Li4Fe3O6 (P1)

The starting structure is that of Li4Cu3O6 (Cm), with Cu replaced by Fe.

Method
VASP relaxed the atoms and the lattice in PBE+U, with PBE PAW potentials (Li_sv, O, Fe_pv), a 520 eV cutoff, Gaussian smearing of 0.05 eV, U = 5.3 eV on Fe d and 4×4×4 k-points along the computed cell's own vectors. r2SCAN was run once at that geometry, with no U, from the same starting spins. The spins are collinear and spin–orbit coupling is left out, so no moment has an orbital part. An atom's moment is the part within a sphere round it, so the atoms' moments needn't add up to the cell's. In a test, such moments on V to Ni lay typically 0.2 to 0.4 μB from measured ordered moments. In a test, a search of spin orders like the one below ended with antiparallel spins for three in four known antiferromagnets, and with parallel ones for seven in eight ferromagnets.

Computing times, on virtual CPUs of a shared Intel Xeon server
Method | k-points | Work | Runs | Total CPU time
PBE+U (VASP) | 4×4×4 | 1 cell of 26 atoms, relaxed | 28 | 54 h
r2SCAN (VASP) | 4×4×4 | 1 cell of 26 atoms, fixed geometry | 1 | 2.3 h
A total includes any relaxation, mostly from another method's geometry, and further runs for band edges, spin states, other properties or references, whose cells and meshes can differ.

The PBE+U formation energy is against the pure elements, each relaxed by the same method but with no U on Fe. It includes the fitted corrections of Wang et al. (2021) that the Materials Project uses: −0.687 eV for each O and −2.256 eV for each Fe. In a test on known compounds, such values lay typically 0.05 eV per atom from measured enthalpies, and over 0.18 in one case of ten. It doesn't show whether the crystal is stable against other compounds.

Results
Net spin moment of the 26-atom cell: PBE+U gives 0.00 μB, r2SCAN gives 0.00 μB
Formation energy: PBE+U gives −1.861 eV/atom
Volume: PBE+U gives 10.58 Å³ per atom

In PBE+U the state given has antiparallel spins that cancel, and a gap at the computed k-points. Its spins started with sizes of 5 μB on Fe. The crystal was first relaxed from a start with parallel spins, and two other patterns of signs were then tried at that geometry. The lower lay 9 meV per atom of Fe below the first state, so it was relaxed in its turn and is the one given. The first had parallel spins, with a net moment of 28.00 μB for this cell. So small a difference leaves the true order open. The relaxation kept the symmetry of the atoms and their starting spins. Any distortions of under 0.02 Å were then averaged out. The crystal started in the space group Cm and ended in P1. That change may belong to this one state at 0 K, and need not be seen in a sample.

Structure
The crystal is triclinic (P1). Its 26-atom cell in extended XYZ format, in Å:
26
Lattice="5.0068 -4.4428 -0.4761 4.986 4.4164 -0.4479 -3.9216 0.0302 6.5795" pbc="T T T"
Li -0.256 1.418 3.258
Li -0.319 -0.023 5.466
Li 4.686 3.088 2.425
Li 4.775 1.504 0.411
Li 4.677 1.434 4.953
Li 4.743 -0.004 2.629
Li 4.764 -1.596 0.449
Li 4.673 -1.396 5.002
O 0.954 1.569 5.06
O -1.677 0.017 4.092
O 3.351 2.806 0.785
O 3.296 1.533 3.524
O 3.514 -0.001 0.874
O 3.363 -1.575 3.46
O 1.127 0.007 2.287
O 1.075 -1.541 5.121
O 6.027 1.558 1.896
O 5.869 -0.002 4.341
O 6.086 -1.543 1.859
O 3.216 -2.796 0.657
Fe 1.956 2.979 4.108
Fe 2.394 1.431 1.743
Fe 2.065 -0.002 4.288
Fe 2.395 -1.428 1.726
Fe 1.97 -2.958 4.078
Fe 7.456 -0.003 1.04

Spin moments in μB, in the same order of atoms:
PBE+U: 0.00 0.00 0.00 0.00 0.00 0.00 0.00 0.00 0.15 −0.02 −0.16 −0.02 0.00 0.08 0.03 −0.07 −0.08 0.00 0.03 0.08 4.22 −4.23 3.70 4.21 −4.21 −3.71
r2SCAN: 0.00 0.00 0.00 0.00 0.00 0.00 0.00 0.00 0.22 −0.06 −0.24 −0.01 −0.02 0.12 0.06 −0.03 −0.12 0.02 0.02 0.04 4.00 −4.01 3.67 3.95 −3.96 −3.66